Monoclinic HgCr2Al2O7 from first principles

The starting structure is that of CdAl4O7 (C2/c), with the Al on one of its sites replaced by Cr, and Cd replaced by Hg.

VASP relaxed the atoms and the lattice in PBE+U, with PBE PAW potentials (O, Al, Cr_pv, Hg), a 520 eV cutoff, Gaussian smearing of 0.05 eV, U = 3.7 eV on Cr d and 3×3×4 k-points along the computed cell's own vectors. r2SCAN was run once at that geometry, with no U, from the same starting spins. Its potential for Cr has the 3p shell in the core. The spins are collinear and spin–orbit coupling is left out, so no moment has an orbital part. An atom's moment is the part within a sphere round it, so the atoms' moments needn't add up to the cell's. In a test, such moments on V to Ni lay typically 0.2 to 0.4 μB from measured ordered moments. In a test, a search of spin orders like the one below ended with antiparallel spins for three in four known antiferromagnets, and with parallel ones for seven in eight ferromagnets.

Computing times, on virtual CPUs of a shared server
Method | k-points | Work | Runs | Total CPU time
PBE+U (VASP) | 3×3×4 | 1 cell of 24 atoms, relaxed | 5 | 2.4 h
r2SCAN (VASP) | 3×3×4 | 1 cell of 24 atoms, fixed geometry | 1 | 69 min
A total includes any relaxation, mostly from another method's geometry, and further runs for band edges, spin states, other properties or references, whose cells and meshes can differ.

A machine-learned potential finds that the relaxed structure, once disturbed, distorts and gains about 36 meV per atom or more. The PBE+U formation energy is against the pure elements, each relaxed by the same method but with no U on Cr. It includes the fitted corrections of Wang et al. (2021) that the Materials Project uses: −0.687 eV for each O and −1.999 eV for each Cr. In a test on known compounds, such values lay typically 0.05 eV per atom from measured enthalpies, and over 0.18 in one case of ten. It doesn't show whether the crystal is stable against other compounds.

Net spin moment of the 24-atom cell: PBE+U gives 12.00 μB, r2SCAN gives 11.99 μB
Formation energy: PBE+U gives −2.279 eV/atom
Volume: PBE+U gives 13.92 Å³ per atom

In PBE+U the state given has parallel spins, and a gap at the computed k-points. Its spins started with sizes of 4 μB on Cr. The crystal was first relaxed from a start with parallel spins, and two other patterns of signs were then tried at that geometry. The first state is the one given. The nearest other had antiparallel spins that cancel, and lay within 1 meV per atom of Cr of it, above or below. So small a difference leaves the true order open. The relaxation kept the symmetry of the atoms and their starting spins. Any distortions of under 0.02 Å were then averaged out.

The crystal is monoclinic (C2/c). Its 24-atom cell in JSON:
{"lattice_angstrom": [[6.8287, -4.6014, 0.1083], [6.8287, 4.6014, 0.1083], [-1.4774, 0.0, 5.2929]], "species": ["O", "O", "O", "O", "O", "O", "O", "O", "O", "O", "O", "O", "O", "O", "Al", "Al", "Al", "Al", "Cr", "Cr", "Cr", "Cr", "Hg", "Hg"], "fractional": [[0.481, 0.519, 0.25], [0.519, 0.481, 0.75], [0.067, 0.1904, 0.6096], [0.8096, 0.933, 0.8904], [0.933, 0.8096, 0.3904], [0.1904, 0.067, 0.1096], [0.8543, 0.3567, 0.114], [0.6433, 0.1457, 0.386], [0.1457, 0.6433, 0.886], [0.3567, 0.8543, 0.614], [0.7258, 0.6394, 0.5104], [0.3606, 0.2742, 0.9896], [0.2742, 0.3606, 0.4896], [0.6394, 0.7258, 0.0104], [0.6685, 0.5502, 0.1817], [0.4498, 0.3315, 0.3183], [0.3315, 0.4498, 0.8183], [0.5502, 0.6685, 0.6817], [0.0795, 0.272, 0.3259], [0.728, 0.9205, 0.1741], [0.9205, 0.728, 0.6741], [0.272, 0.0795, 0.8259], [0.1949, 0.8051, 0.25], [0.8051, 0.1949, 0.75]]}

Spin moments in μB, in the same order of atoms:
PBE+U: 0.00 0.00 −0.07 −0.07 −0.07 −0.07 −0.02 −0.02 −0.02 −0.02 0.00 0.00 0.00 0.00 0.00 0.00 0.00 0.00 2.94 2.94 2.94 2.94 0.03 0.03
r2SCAN: 0.00 0.00 −0.04 −0.04 −0.04 −0.04 0.00 0.00 0.00 0.00 0.01 0.01 0.01 0.01 0.01 0.01 0.01 0.01 2.86 2.86 2.86 2.86 0.05 0.05